CaBGeN (P4/nmm)

This crystal was built from CaBSnN (P4/nmm; itself made from LaNiBN by substitution) by replacing Sn by Ge.

Method
We optimised the atoms and lattice with plane-wave PBEsol in Quantum ESPRESSO, keeping the symmetry. For comparison we relaxed it with the machine-learned potential PET-OMAD-S.

Computing times, on virtual CPUs of a shared server
Method | k-points | One run
PBEsol (Quantum ESPRESSO) | 9×9×4 | 1.9 min on 4 CPUs
LAK (VASP) | 9×9×4 | not given
PET-OMAD-S | n/a | 1.5 s on 1 CPU
One run is the wall time to compute the 8-atom cell from scratch, at fixed geometry with those k-points, plus any analysis of its bands, orbitals and charges, which differs between methods.

A machine-learned potential finds that this structure, once disturbed, distorts and gains at least 99 meV per atom. The density of states is a broadened average over interpolated bands, and can be 20% or more from the value at the Fermi level itself.

Structure
The crystal is tetragonal (P4/nmm). Its primitive cell in POSCAR format:
CaBGeN
1.0
3.7422 0 0
0 3.7422 0
0 0 7.8727
B N Ca Ge
2 2 2 2
Direct
0.5 0 0.6799
0 0.5 0.3201
0 0.5 0.1443
0.5 0 0.8557
0.5 0 0.1484
0 0.5 0.8516
0.5 0.5 0.5
0 0 0.5

Stability
At 0 K, PET-OMAD-S finds a vibration that is very soft or unstable.

Properties
Method | Formation energy (eV/atom) | Volume per atom (Å³) | Density of states at E_F (states/eV per atom)
PBEsol | −0.560 | 13.78 | 0.15
PET-OMAD-S | −0.563 | 13.77 | n/a

It has no band gap in PBEsol. Local-orbital optB88-vdW in the program SIESTA disagrees on the formation energy, giving −0.718 eV/atom.